Relaxed structures: TiSn4Se10

One point defect at a time was put into a sheet of TiSn4Se10: Se vacancy (site 1 of 5); Se vacancy (site 5 of 5). The perfect cell has 30 atoms. Its lattice was held, and the atoms relaxed.

A sheet of TiSn4Se10, relaxed in r2SCAN:
30
Lattice="1.8919 16.4991 0 -7.5677 0 0 0 0 16.2508" pbc="T T F"
Se -3.784 5.483 6.523
Se 0 5.483 6.523
Se -5.676 2.094 6.569
Se -1.892 2.094 6.569
Se -5.676 8.821 6.55
Se -1.892 8.821 6.55
Se -3.784 12.151 6.575
Se 0 12.151 6.575
Se -5.676 15.511 6.639
Se -1.892 15.511 6.639
Ti -5.676 0 8.125
Ti -1.892 0 8.125
Sn -3.784 3.249 8.095
Sn 0 3.249 8.095
Sn -5.676 6.585 8.104
Sn -1.892 6.585 8.104
Sn -3.784 9.914 8.147
Sn 0 9.914 8.147
Sn -5.676 13.25 8.156
Sn -1.892 13.25 8.156
Se -3.784 0.988 9.612
Se 0 0.988 9.612
Se -5.676 4.348 9.676
Se -1.892 4.348 9.676
Se -3.784 7.679 9.701
Se 0 7.679 9.701
Se -5.676 11.017 9.728
Se -1.892 11.017 9.728
Se -3.784 14.405 9.682
Se 0 14.405 9.682

A sheet of TiSn4Se10, relaxed in PBEsol:
30
Lattice="1.8608 16.4143 0 -7.4431 0 0 0 0 16.2508" pbc="T T F"
Se -3.721 5.447 6.511
Se 0 5.447 6.511
Se -5.583 8.767 6.533
Se -1.861 8.767 6.533
Se -3.721 12.069 6.546
Se 0 12.069 6.546
Se -5.583 2.045 6.568
Se -1.861 2.045 6.568
Se -5.582 15.443 6.621
Se -1.861 15.443 6.621
Ti -5.582 0 8.125
Ti -1.861 0 8.125
Sn -3.722 3.239 8.113
Sn 0 3.239 8.113
Sn -5.582 6.554 8.104
Sn -1.861 6.554 8.104
Sn -3.722 9.86 8.147
Sn 0 9.86 8.147
Sn -5.582 13.175 8.138
Sn -1.861 13.175 8.138
Se -3.722 0.971 9.629
Se 0 0.971 9.629
Se -5.582 4.345 9.705
Se -1.861 4.345 9.705
Se -3.721 7.647 9.718
Se 0 7.647 9.718
Se -5.583 10.968 9.74
Se -1.861 10.968 9.74
Se -3.721 14.369 9.682
Se 0 14.369 9.682

A sheet of TiSn4Se10, relaxed in r2SCAN+rVV10:
30
Lattice="1.8825 16.4146 0 -7.53 0 0 0 0 16.2508" pbc="T T F"
Se -3.765 5.454 6.517
Se 0 5.454 6.517
Se -5.648 8.776 6.547
Se -1.883 8.776 6.547
Se -5.648 2.081 6.562
Se -1.883 2.081 6.562
Se -3.765 12.088 6.574
Se 0 12.088 6.574
Se -5.648 15.429 6.635
Se -1.883 15.429 6.635
Ti -5.648 0 8.125
Ti -1.883 0 8.125
Sn -3.765 3.233 8.091
Sn 0 3.233 8.091
Sn -5.648 6.551 8.102
Sn -1.882 6.551 8.102
Sn -3.765 9.863 8.148
Sn 0 9.863 8.148
Sn -5.647 13.182 8.16
Sn -1.882 13.182 8.16
Se -3.765 0.985 9.616
Se 0 0.985 9.616
Se -5.648 4.327 9.676
Se -1.883 4.327 9.676
Se -3.765 7.639 9.703
Se 0 7.639 9.703
Se -5.648 10.96 9.734
Se -1.883 10.96 9.734
Se -3.765 14.334 9.689
Se 0 14.334 9.689

A neutral Se vacancy (site 1 of 5) in a sheet of TiSn4Se10, 30-atom cell, relaxed in r2SCAN:
29
Lattice="1.8919 16.4991 0 -7.5677 0 0 0 0 16.2508" pbc="T T F"
Se -1.792 2.269 6.311
Se -5.55 2.161 6.529
Se -1.694 15.415 6.538
Se -5.531 15.57 6.494
Se -3.784 5.498 6.609
Se 0.027 5.505 6.583
Se -0.152 12.054 6.637
Se -5.739 8.78 6.662
Se -1.971 8.822 6.675
Se -4.179 12.113 6.661
Ti -1.754 0.27 7.624
Sn -2.158 13.104 7.902
Ti -3.74 16.491 7.941
Sn 0.085 3.242 8.085
Sn -3.747 3.271 8.153
Sn -5.692 6.575 8.224
Sn -1.897 6.577 8.186
Sn -3.887 9.87 8.288
Sn -0.065 9.901 8.269
Sn -5.858 13.321 8.479
Se -3.567 0.946 9.396
Se 0.015 0.865 9.448
Se -3.453 14.58 9.622
Se -1.817 4.298 9.689
Se -5.671 4.304 9.753
Se -3.791 7.621 9.824
Se -0.048 7.653 9.806
Se -1.975 11.1 9.772
Se -5.749 10.862 9.909

A neutral Se vacancy (site 1 of 5) in a sheet of TiSn4Se10, 30-atom cell, relaxed in PBEsol:
29
Lattice="1.8608 16.4143 0 -7.4431 0 0 0 0 16.2508" pbc="T T F"
Se -1.781 2.219 6.334
Se -5.436 2.101 6.541
Se 0.031 5.474 6.547
Se -5.428 15.495 6.534
Se -3.723 5.448 6.591
Se -5.637 8.723 6.615
Se -1.935 8.778 6.625
Se -0.123 11.987 6.593
Se -4.142 12.064 6.622
Se -1.673 15.353 6.571
Ti -1.739 0.239 7.674
Sn -2.12 13.043 7.877
Ti -5.591 0.034 8.049
Sn 0.086 3.226 8.066
Sn -3.673 3.244 8.185
Sn -5.59 6.541 8.207
Sn -1.86 6.544 8.161
Sn -3.817 9.827 8.248
Sn -0.055 9.849 8.231
Sn -5.769 13.257 8.459
Se -3.509 0.912 9.457
Se -0.011 0.858 9.52
Se -3.414 14.51 9.634
Se -1.764 4.296 9.708
Se -1.93 11.065 9.748
Se -5.588 4.296 9.766
Se -3.715 7.603 9.815
Se -0.04 7.63 9.795
Se -5.65 10.811 9.894

A neutral Se vacancy (site 1 of 5) in a sheet of TiSn4Se10, 30-atom cell, relaxed in r2SCAN+rVV10:
29
Lattice="1.8825 16.4146 0 -7.53 0 0 0 0 16.2508" pbc="T T F"
Se -1.783 2.258 6.305
Se -5.52 2.157 6.519
Se -1.686 15.328 6.516
Se -5.498 15.48 6.466
Se -3.764 5.474 6.613
Se 0.027 5.478 6.588
Se -0.154 11.993 6.637
Se -5.712 8.735 6.67
Se -1.963 8.781 6.681
Se -4.176 12.057 6.67
Ti -1.738 0.258 7.616
Sn -2.152 13.036 7.907
Ti -3.709 16.4 7.905
Sn 0.084 3.22 8.087
Sn -3.722 3.251 8.149
Sn -5.663 6.539 8.234
Sn -1.886 6.545 8.194
Sn -3.871 9.826 8.295
Sn -0.064 9.854 8.277
Sn -5.848 13.273 8.488
Se 0.023 0.847 9.435
Se -3.545 0.928 9.386
Se -3.443 14.511 9.619
Se -1.806 4.272 9.696
Se -5.638 4.273 9.757
Se -3.772 7.586 9.835
Se -0.046 7.615 9.818
Se -1.964 11.049 9.782
Se -5.722 10.823 9.918

A neutral Se vacancy (site 5 of 5) in a sheet of TiSn4Se10, 30-atom cell, relaxed in r2SCAN:
29
Lattice="1.8919 16.4991 0 -7.5677 0 0 0 0 16.2508" pbc="T T F"
Se -3.79 5.39 6.279
Se -0.003 12.226 6.435
Se -0.003 5.472 6.459
Se -5.741 8.788 6.557
Se -1.824 8.779 6.556
Se -3.782 12.079 6.561
Se -5.677 2.042 6.685
Se -1.889 2.035 6.679
Se -5.668 15.545 6.717
Se -1.891 15.574 6.708
Sn -5.537 6.456 7.846
Sn -2.038 6.451 7.839
Sn -0.002 10.177 7.946
Sn -5.652 13.309 8.14
Sn -1.913 13.332 8.133
Sn 0 3.209 8.199
Sn -3.78 9.926 8.153
Ti -3.806 16.479 8.228
Ti -1.9 0.014 8.279
Sn -3.781 3.117 8.258
Se -3.775 7.635 9.575
Se 0.01 1.03 9.746
Se -5.713 4.577 9.683
Se -1.854 4.577 9.681
Se -5.736 10.916 9.705
Se -1.829 10.919 9.704
Se 0.009 14.39 9.715
Se -3.783 0.955 9.789
Se -3.789 14.394 9.755

A neutral Se vacancy (site 5 of 5) in a sheet of TiSn4Se10, 30-atom cell, relaxed in PBEsol:
29
Lattice="1.8608 16.4143 0 -7.4431 0 0 0 0 16.2508" pbc="T T F"
Se -3.733 5.327 6.309
Se -0.004 5.426 6.447
Se 0 12.173 6.404
Se -5.641 8.736 6.516
Se -1.805 8.729 6.511
Se -3.725 12.028 6.523
Se -5.568 2.009 6.686
Se -1.859 1.987 6.683
Se -5.575 15.486 6.706
Se -1.82 15.534 6.718
Sn -5.46 6.435 7.876
Sn -1.994 6.43 7.859
Sn -0.005 10.119 7.92
Sn -3.72 9.87 8.125
Sn -5.551 13.233 8.131
Sn -1.879 13.263 8.109
Sn 0.006 3.195 8.19
Ti -3.801 16.359 8.207
Sn -3.712 3.119 8.261
Ti -1.923 0.041 8.36
Se -3.703 7.599 9.603
Se -5.618 4.54 9.708
Se -1.825 4.537 9.701
Se -5.646 10.867 9.696
Se -1.801 10.88 9.69
Se 0.013 14.326 9.72
Se -3.719 0.961 9.826
Se 0.051 1.017 9.758
Se -3.718 14.338 9.768

A neutral Se vacancy (site 5 of 5) in a sheet of TiSn4Se10, 30-atom cell, relaxed in r2SCAN+rVV10:
29
Lattice="1.8825 16.4146 0 -7.53 0 0 0 0 16.2508" pbc="T T F"
Se -3.774 5.357 6.307
Se -0.004 12.167 6.428
Se -0.003 5.439 6.461
Se -5.705 8.744 6.527
Se -1.822 8.733 6.526
Se -3.764 12.026 6.546
Se -5.648 2.036 6.685
Se -1.882 2.03 6.679
Se -5.641 15.469 6.72
Se -1.879 15.497 6.713
Sn -5.521 6.437 7.868
Sn -2.019 6.431 7.857
Sn -0.002 10.109 7.927
Sn -3.762 9.874 8.132
Sn -5.626 13.233 8.138
Sn -1.902 13.255 8.131
Sn 0.001 3.2 8.196
Ti -3.783 16.391 8.241
Ti -1.887 0.013 8.291
Sn -3.764 3.117 8.252
Se -3.752 7.603 9.586
Se -5.681 4.541 9.694
Se -1.848 4.542 9.691
Se -5.711 10.852 9.693
Se -1.817 10.857 9.691
Se 0.008 14.309 9.722
Se -3.765 0.963 9.794
Se 0.012 1.031 9.753
Se -3.771 14.31 9.761
